Hexagonal Nb2RuTi3 from first principles

Nb2RuTi3 was modelled from Nb2RhAl3 (P63/mmc) by replacing Rh by Ru, then replacing Al by Ti.

We optimised the atoms and lattice with plane-wave PBEsol, keeping the symmetry. For comparison we relaxed it with the hybrid HSE06, the machine-learned potential PET-OMat-S and r2SCAN.

Computing times, on virtual CPUs of a shared AMD EPYC server
Method | k-points | One run
PBEsol | 7×7×4 | 29 s on 1 CPU
r2SCAN | 7×7×4 | 34 s on 1 CPU
HSE06 | 7×7×4 | 86 s on 8 CPUs
PET-OMat-S | n/a | under 1 s on 1 CPU
One run is the wall time to compute the 12-atom cell from scratch, at fixed geometry with those k-points, plus any analysis of its bands, orbitals and charges, which differs between methods.

HSE06 tends to make a metal's bands too wide and its moments too large, so a GGA is often nearer to measurement. The density of states is a broadened average over interpolated bands, and can be 20% or more from the value at the Fermi level itself.

Property | Method and value
Formation energy (eV/atom) | PBEsol gives −0.219, HSE06 gives −0.290, PET-OMat-S gives −0.194, r2SCAN gives −0.252
Volume per atom (Å³) | PBEsol gives 16.27, HSE06 gives 16.58, PET-OMat-S gives 16.79, r2SCAN gives 16.72
Bulk modulus (GPa) | PBEsol gives 173, HSE06 gives 174, PET-OMat-S gives 159, r2SCAN gives 169
Density of states within 0.4 eV of E_F (states/eV per atom) | PBEsol gives 0.81, HSE06 gives 0.58, r2SCAN gives 0.76
Shear modulus (GPa) | PBEsol gives 72, HSE06 gives 78, PET-OMat-S gives 73, r2SCAN gives 72
Debye temperature from elasticity (K) | PBEsol gives 411, HSE06 gives 431, PET-OMat-S gives 416, r2SCAN gives 413
Highest phonon at Γ (cm⁻¹) | PBEsol gives 395, HSE06 gives 402, PET-OMat-S gives 410, r2SCAN gives 391

It has no band gap in PBEsol, and the states at the Fermi level are mainly Ti d and Nb d. It has none in HSE06 either.

At 0 K, PBEsol finds no imaginary vibration at the zone centre.

The crystal is hexagonal, P63/mmc (No. 194), with a = 5.374 Å, c = 7.807 Å. Its sites are Ti 6h (0.3394, 0.1697, 1/4); Nb 4f (1/3, 2/3, 0.063); Ru 2a (0, 0, 0).